Crystal record: Ag2In2Sn (Cm)

The starting structure is that of In (I4/mmm), with 2/5 of the In replaced by Ag and 1/5 of the In replaced by Sn in one ordered arrangement.

Method
Structure relaxed by PBEsol in the program Quantum ESPRESSO. Relaxed separately: the machine-learned potential PET-OMAD-S.

Computing times, on virtual CPUs of a shared server
Method | k-points | One run
PBEsol (Quantum ESPRESSO) | 10×10×7 | 5.1 min on 16 CPUs
r2SCAN (VASP) | 10×10×7 | not given
PET-OMAD-S | n/a | under 1 s on 1 CPU
One run is the wall time to compute the 5-atom cell from scratch, at fixed geometry with those k-points, plus any analysis of its bands, orbitals and charges, which differs between methods.

A machine-learned potential finds that this structure, once disturbed, distorts and gains at least 28 meV per atom. The density of states is a broadened average over interpolated bands, and can be 20% or more from the value at the Fermi level itself. A review of the runs doubts the density of states, as the k-mesh, or the interpolation on it, may be too coarse.

Structure
The crystal is monoclinic (Cm). Its primitive cell in extended XYZ format, in Å:
5
Lattice="5.1331 -2.1525 0.1224 5.1331 2.1525 0.1224 -4.8299 0 4.7322" pbc="T T T"
Ag -4.783 0 4.731
Ag 6.206 0 2.099
In 3.171 0 1.038
In -0.734 0 2.827
Sn 2.183 0 3.991

Properties
Method | Formation energy (eV/atom) | Volume per atom (Å³) | Density of states at E_F (states/eV per atom)
PBEsol | 0.036 | 21.42 | 0.37
PET-OMAD-S | 0.034 | 21.56 | n/a

It has no band gap in PBEsol.

Stability
At 0 K, PET-OMAD-S finds almost no stiffness against one strain. In PBEsol it is unstable against its elements.